Orthorhombic Pd2InBi from first principles

Pd2InBi was derived from Pd2InSb (Pmn21; itself made from PtSi by substitution) by replacing Sb by Bi.

Method
We optimised the atoms and lattice with plane-wave r2SCAN in VASP, keeping the symmetry. For comparison we relaxed it with PBEsol (VASP) and the machine-learned potential PET-OMAD-S.

Computing times, on virtual CPUs of a shared server
Method | k-points | One run
r2SCAN (VASP) | 10×7×6 | not given
r2SCAN (GPAW) | 10×7×6 | 7.5 min on 8 CPUs
PBEsol (VASP) | 10×7×6 | not given
MS2 (VASP) | 10×7×6 | not given
PET-OMAD-S | n/a | under 1 s on 1 CPU
One run is the wall time to compute the 8-atom cell from scratch, at fixed geometry with those k-points, plus any analysis of its bands, orbitals and charges, which differs between methods.

The cell's proportions changed by 27% as it relaxed. The density of states is a broadened average over interpolated bands, and can be 20% or more from the value at the Fermi level itself.

Structure
{"space_group": "Pmn21 (No. 31)", "abc_angstrom": [4.373, 6.432, 5.713], "angles": [90, 90, 90], "sites": [["Pd", "2a", 0, 0.7598, 0.832], ["Pd", "2a", 0, 0.3054, 0.6608], ["In", "2a", 0, 0.4262, 0.1353], ["Bi", "2a", 0, 0.9283, 0.3719]]}

Stability
At 0 K, PET-OMAD-S finds no imaginary vibration in a supercell of 64 atoms.

Properties
Method | Formation energy (eV/atom) | Volume per atom (Å³) | Bulk modulus (GPa) | Density of states at E_F (states/eV per atom)
r2SCAN | −0.387 | 20.09 | n/a | 0.41
PBEsol | −0.397 | 19.49 | n/a | 0.43
PET-OMAD-S | −0.411 | 19.42 | 105 | n/a

It has no band gap in r2SCAN.